Relaxed structures: PtGeS2Se

In PtGeS2Se, every Ge atom was replaced by Sn or Pb. Each began in the structure of PtGeS2Se, and the atoms and the lattice relaxed within its symmetry.

PtGeS2Se (C2/m), relaxed in optB88-vdW (CP2K):
{"group": "C2/m", "cell": {"a": 14.664, "b": 3.584, "c": 9.431, "beta": 109.58}, "sites": [["Ge", "4i", 0.0814, 0.5, 0.813], ["Pt", "4i", 0.1231, 0, 0.4893], ["S", "4i", 0.1297, 0, 0.9716], ["S", "4i", 0.175, 0.5, 0.6608], ["Se", "4i", 0.0951, 0.5, 0.298]]}

PtSnS2Se (C2/m), relaxed in optB88-vdW (CP2K):
{"group": "C2/m", "cell": {"a": 15.35, "b": 3.7, "c": 9.652, "beta": 111.21}, "sites": [["Pt", "4i", 0.129, 0, 0.4897], ["S", "4i", 0.1327, 0, 0.9919], ["S", "4i", 0.1763, 0.5, 0.656], ["Se", "4i", 0.1048, 0.5, 0.3068], ["Sn", "4i", 0.0794, 0.5, 0.8157]]}

PtPbS2Se (C2/m), relaxed in r2SCAN+rVV10 (our DFT code):
{"group": "C2/m", "cell": {"a": 15.258, "b": 3.671, "c": 9.756, "beta": 113.57}, "sites": [["Pb", "4i", 0.0582, 0.5, 0.8211], ["Pt", "4i", 0.1373, 0, 0.5079], ["S", "4i", 0.1307, 0, 0.0061], ["S", "4i", 0.1633, 0.5, 0.6684], ["Se", "4i", 0.1341, 0.5, 0.3387]]}

PtPbS2Se (C2/m), held on the lattice of PtGeS2Se, relaxed in rVV10 (our DFT code):
{"group": "C2/m", "cell": {"a": 14.685, "b": 3.593, "c": 9.391, "beta": 109.55}, "sites": [["Pb", "4i", 0.0473, 0.5, 0.8452], ["Pt", "4i", 0.1399, 0, 0.515], ["S", "4i", 0.1397, 0, 0.0304], ["S", "4i", 0.1613, 0.5, 0.6841], ["Se", "4i", 0.1468, 0.5, 0.3385]]}

PtPbS2Se (C2/m), held on the lattice of PtGeS2Se, relaxed in r2SCAN+rVV10 (our DFT code):
{"group": "C2/m", "cell": {"a": 14.469, "b": 3.525, "c": 9.416, "beta": 109.73}, "sites": [["Pb", "4i", 0.048, 0.5, 0.8371], ["Pt", "4i", 0.1368, 0, 0.508], ["S", "4i", 0.1358, 0, 0.0203], ["S", "4i", 0.1587, 0.5, 0.6749], ["Se", "4i", 0.1438, 0.5, 0.3347]]}

PtPbS2Se (C2/m), held on the lattice of PtGeS2Se, relaxed in optB88-vdW (CP2K):
{"group": "C2/m", "cell": {"a": 14.665, "b": 3.584, "c": 9.427, "beta": 109.53}, "sites": [["Pb", "4i", 0.0468, 0.5, 0.8409], ["Pt", "4i", 0.1423, 0, 0.5161], ["S", "4i", 0.1387, 0, 0.0259], ["S", "4i", 0.1633, 0.5, 0.6845], ["Se", "4i", 0.1491, 0.5, 0.3393]]}
